Relaxed structures: SnC

One point defect at a time was put into SnC: C vacancy; Sn vacancy; C-on-Sn antisite. The perfect cell has 32 atoms. Its lattice was held, and the atoms relaxed.

A neutral C vacancy in SnC (F-43m), 32-atom cell, spin-polarized, relaxed in r2SCAN (VASP):
{"group": "I-43m", "cell": {"a": 10.103}, "sites": [["C", "6b", 0, 0, 0.5], ["C", "24g", 0.0002, 0.2497, 0.7503], ["Sn", "8c", 0.1211, 0.1211, 0.1211], ["Sn", "24g", 0.1251, 0.1251, 0.6254]]}

A neutral C vacancy in SnC (F-43m), 32-atom cell, spin-polarized, relaxed in PBEsol (VASP):
{"group": "I-43m", "cell": {"a": 10.068}, "sites": [["C", "6b", 0, 0, 0.5], ["C", "24g", 0.0001, 0.2496, 0.7504], ["Sn", "8c", 0.1207, 0.1207, 0.1207], ["Sn", "24g", 0.1252, 0.1252, 0.6255]]}

A neutral Sn vacancy in SnC (F-43m), 32-atom cell, spin-polarized, relaxed in r2SCAN (VASP):
{"group": "I-43m", "cell": {"a": 10.103}, "sites": [["C", "8c", 0.1395, 0.1395, 0.8605], ["C", "24g", 0.124, 0.3752, 0.6248], ["Sn", "6b", 0, 0, 0.5], ["Sn", "24g", 0.0026, 0.2507, 0.2507]]}

A neutral Sn vacancy in SnC (F-43m), 32-atom cell, spin-polarized, relaxed in PBEsol (VASP) (doubtful):
{"group": "I-43m", "cell": {"a": 10.068}, "sites": [["C", "8c", 0.1354, 0.1354, 0.8646], ["C", "24g", 0.1242, 0.375, 0.625], ["Sn", "6b", 0, 0, 0.5], ["Sn", "24g", 0.0019, 0.2491, 0.2491]]}

A neutral C-on-Sn antisite in SnC (F-43m), 32-atom cell, relaxed in r2SCAN (VASP):
{"group": "I-43m", "cell": {"a": 10.103}, "sites": [["C", "2a", 0, 0, 0], ["C", "8c", 0.098, 0.098, 0.902], ["C", "24g", 0.1235, 0.3711, 0.6289], ["Sn", "6b", 0, 0, 0.5], ["Sn", "24g", 0.0029, 0.243, 0.243]]}

A neutral C-on-Sn antisite in SnC (F-43m), 32-atom cell, relaxed in PBEsol (VASP):
{"group": "I-43m", "cell": {"a": 10.068}, "sites": [["C", "2a", 0, 0, 0], ["C", "8c", 0.0969, 0.0969, 0.9031], ["C", "24g", 0.1235, 0.371, 0.629], ["Sn", "6b", 0, 0, 0.5], ["Sn", "24g", 0.0027, 0.2427, 0.2427]]}
